Relaxed structures: Nb2MoZn

Films of Nb2MoZn with (110) faces were cut to different thicknesses. Each has the bulk's composition, and bare surfaces. The in-plane lattice was held at the bulk's, and all atoms relaxed.

Nb2MoZn (P4/mmm), relaxed in PBEsol:
{"group": "P4/mmm", "cell": {"a": 3.256, "c": 6.041}, "sites": [["Mo", "1c", 0.5, 0.5, 0], ["Nb", "2g", 0, 0, 0.2481], ["Zn", "1d", 0.5, 0.5, 0.5]]}

The (110) surface of Nb2MoZn (P4/mmm), 4.6 Å film, relaxed in r2SCAN:
8
Lattice="6.0917 0 0 0 4.6396 0 0 0 15.3026" pbc="T T F"
Zn 3.046 0 6.161
Mo 0 0 6.489
Nb 1.508 2.32 6.775
Nb 4.583 2.32 6.775
Nb 1.508 0 8.527
Nb 4.583 0 8.527
Mo 0 2.32 8.814
Zn 3.046 2.32 9.142

The (110) surface of Nb2MoZn (P4/mmm), 4.6 Å film, relaxed in PBEsol:
8
Lattice="6.0413 0 0 0 4.6052 0 0 0 15.3026" pbc="T T F"
Zn 3.021 0 6.169
Mo 0 0 6.505
Nb 1.504 2.303 6.771
Nb 4.537 2.303 6.771
Nb 1.504 0 8.532
Nb 4.537 0 8.532
Mo 0 2.303 8.798
Zn 3.021 2.303 9.134

The (110) surface of Nb2MoZn (P4/mmm), 6.9 Å film, relaxed in r2SCAN:
12
Lattice="6.0917 0 0 0 4.6396 0 0 0 17.6051" pbc="T T F"
Zn 3.046 0 6.38
Mo 0 0 6.574
Nb 1.417 2.32 6.568
Nb 4.674 2.32 6.568
Nb 1.528 0 8.803
Nb 4.563 0 8.803
Mo 0 2.32 8.803
Zn 3.046 2.32 8.803
Mo 0 0 11.031
Nb 1.417 2.32 11.037
Nb 4.674 2.32 11.037
Zn 3.046 0 11.225

The (110) surface of Nb2MoZn (P4/mmm), 6.9 Å film, relaxed in PBEsol:
12
Lattice="6.0413 0 0 0 4.6052 0 0 0 17.6051" pbc="T T F"
Zn 3.021 0 6.356
Mo 0 0 6.597
Nb 1.418 2.303 6.592
Nb 4.623 2.303 6.592
Nb 1.531 0 8.803
Nb 4.511 0 8.803
Mo 0 2.303 8.803
Zn 3.021 2.303 8.803
Mo 0 0 11.008
Nb 1.418 2.303 11.013
Nb 4.623 2.303 11.013
Zn 3.021 0 11.249

The (110) surface of Nb2MoZn (P4/mmm), 9.2 Å film, relaxed in r2SCAN:
16
Lattice="6.0917 0 0 0 4.6396 0 0 0 19.9077" pbc="T T F"
Zn 3.046 0 6.324
Mo 0 0 6.567
Nb 1.432 2.32 6.595
Nb 4.66 2.32 6.595
Nb 1.513 0 8.741
Nb 4.579 0 8.741
Mo 0 2.32 8.814
Zn 3.046 2.32 8.845
Mo 0 0 11.094
Zn 3.046 0 11.063
Nb 1.513 2.32 11.166
Nb 4.579 2.32 11.166
Nb 1.432 0 13.313
Nb 4.66 0 13.313
Mo 0 2.32 13.34
Zn 3.046 2.32 13.583

The (110) surface of Nb2MoZn (P4/mmm), 9.2 Å film, relaxed in PBEsol:
16
Lattice="6.0413 0 0 0 4.6052 0 0 0 19.9077" pbc="T T F"
Zn 3.021 0 6.309
Mo 0 0 6.597
Nb 1.428 2.303 6.629
Nb 4.613 2.303 6.629
Nb 1.51 0 8.75
Nb 4.531 0 8.75
Mo 0 2.303 8.829
Zn 3.021 2.303 8.852
Mo 0 0 11.079
Zn 3.021 0 11.055
Nb 1.51 2.303 11.158
Nb 4.531 2.303 11.158
Nb 1.428 0 13.279
Nb 4.613 0 13.279
Mo 0 2.303 13.311
Zn 3.021 2.303 13.599

The (110) surface of Nb2MoZn (P4/mmm), 11.5 Å film, relaxed in r2SCAN:
20
Lattice="6.0917 0 0 0 4.6396 0 0 0 22.2103" pbc="T T F"
Zn 3.046 0 6.324
Mo 0 0 6.55
Nb 1.429 2.32 6.575
Nb 4.663 2.32 6.575
Nb 1.524 0 8.755
Nb 4.568 0 8.755
Mo 0 2.32 8.795
Zn 3.046 2.32 8.814
Mo 0 0 11.105
Zn 3.046 0 11.105
Nb 1.486 2.32 11.105
Nb 4.606 2.32 11.105
Mo 0 2.32 13.415
Zn 3.046 2.32 13.396
Nb 1.524 0 13.456
Nb 4.568 0 13.456
Nb 1.429 2.32 15.635
Nb 4.663 2.32 15.635
Mo 0 0 15.66
Zn 3.046 0 15.886

The (110) surface of Nb2MoZn (P4/mmm), 11.5 Å film, relaxed in PBEsol:
20
Lattice="6.0413 0 0 0 4.6052 0 0 0 22.2103" pbc="T T F"
Zn 3.021 0 6.312
Mo 0 0 6.583
Nb 1.425 2.303 6.619
Nb 4.616 2.303 6.619
Nb 1.519 0 8.768
Nb 4.523 0 8.768
Mo 0 2.303 8.815
Zn 3.021 2.303 8.835
Mo 0 0 11.105
Zn 3.021 0 11.105
Nb 1.474 2.303 11.105
Nb 4.567 2.303 11.105
Nb 1.519 0 13.442
Nb 4.523 0 13.442
Mo 0 2.303 13.395
Zn 3.021 2.303 13.375
Mo 0 0 15.628
Nb 1.425 2.303 15.591
Nb 4.616 2.303 15.591
Zn 3.021 0 15.898
